Relaxed structures: CdIn2O4

In CdIn2O4, every In atom was replaced by Al or Ga. Each began in the structure of CdIn2O4, and the atoms and the lattice relaxed within its symmetry.

CdIn2O4 (Fd-3m), relaxed in MS1 (VASP):
{"group": "Fd-3m", "origin": 2, "cell": {"a": 9.261}, "sites": [["Cd", "8a", 0.125, 0.125, 0.125], ["In", "16d", 0, 0, 0.5], ["O", "32e", 0.0133, 0.0133, 0.7367]]}

CdIn2O4 (Fd-3m), relaxed in rev-vdW-DF2 (CP2K):
{"group": "Fd-3m", "origin": 2, "cell": {"a": 9.32}, "sites": [["Cd", "8a", 0.125, 0.125, 0.125], ["In", "16d", 0, 0, 0.5], ["O", "32e", 0.013, 0.013, 0.737]]}

CdAl2O4 (Fd-3m), relaxed in MS1 (VASP):
{"group": "Fd-3m", "origin": 2, "cell": {"a": 8.417}, "sites": [["Al", "16d", 0, 0, 0.5], ["Cd", "8a", 0.125, 0.125, 0.125], ["O", "32e", 0.0205, 0.0205, 0.7295]]}

CdAl2O4 (Fd-3m), relaxed in rev-vdW-DF2 (CP2K):
{"group": "Fd-3m", "origin": 2, "cell": {"a": 8.453}, "sites": [["Al", "16d", 0, 0, 0.5], ["Cd", "8a", 0.125, 0.125, 0.125], ["O", "32e", 0.0204, 0.0204, 0.7296]]}

CdGa2O4 (Fd-3m), relaxed in MS1 (VASP):
{"group": "Fd-3m", "origin": 2, "cell": {"a": 8.686}, "sites": [["Cd", "8a", 0.125, 0.125, 0.125], ["Ga", "16d", 0, 0, 0.5], ["O", "32e", 0.0184, 0.0184, 0.7316]]}

CdGa2O4 (Fd-3m), relaxed in rev-vdW-DF2 (CP2K):
{"group": "Fd-3m", "origin": 2, "cell": {"a": 8.729}, "sites": [["Cd", "8a", 0.125, 0.125, 0.125], ["Ga", "16d", 0, 0, 0.5], ["O", "32e", 0.0179, 0.0179, 0.7321]]}

CdGa2O4 (Fd-3m), held on the lattice of CdIn2O4, relaxed in r2SCAN (our DFT code):
{"group": "Fd-3m", "origin": 2, "cell": {"a": 9.201}, "sites": [["Cd", "8a", 0.125, 0.125, 0.125], ["Ga", "16d", 0, 0, 0.5], ["O", "32e", 0.0199, 0.0199, 0.7301]]}

CdGa2O4 (Fd-3m), held on the lattice of CdIn2O4, relaxed in PBEsol (our DFT code):
{"group": "Fd-3m", "origin": 2, "cell": {"a": 9.191}, "sites": [["Cd", "8a", 0.125, 0.125, 0.125], ["Ga", "16d", 0, 0, 0.5], ["O", "32e", 0.0196, 0.0196, 0.7304]]}

CdGa2O4 (Fd-3m), held on the lattice of CdIn2O4, relaxed in r2SCAN+D3(BJ) (our DFT code):
{"group": "Fd-3m", "origin": 2, "cell": {"a": 9.175}, "sites": [["Cd", "8a", 0.125, 0.125, 0.125], ["Ga", "16d", 0, 0, 0.5], ["O", "32e", 0.0198, 0.0198, 0.7302]]}

CdGa2O4 (Fd-3m), held on the lattice of CdIn2O4, relaxed in MS1 (VASP):
{"group": "Fd-3m", "origin": 2, "cell": {"a": 9.261}, "sites": [["Cd", "8a", 0.125, 0.125, 0.125], ["Ga", "16d", 0, 0, 0.5], ["O", "32e", 0.0201, 0.0201, 0.7299]]}

CdGa2O4 (Fd-3m), held on the lattice of CdIn2O4, relaxed in rev-vdW-DF2 (CP2K):
{"group": "Fd-3m", "origin": 2, "cell": {"a": 9.32}, "sites": [["Cd", "8a", 0.125, 0.125, 0.125], ["Ga", "16d", 0, 0, 0.5], ["O", "32e", 0.0196, 0.0196, 0.7304]]}
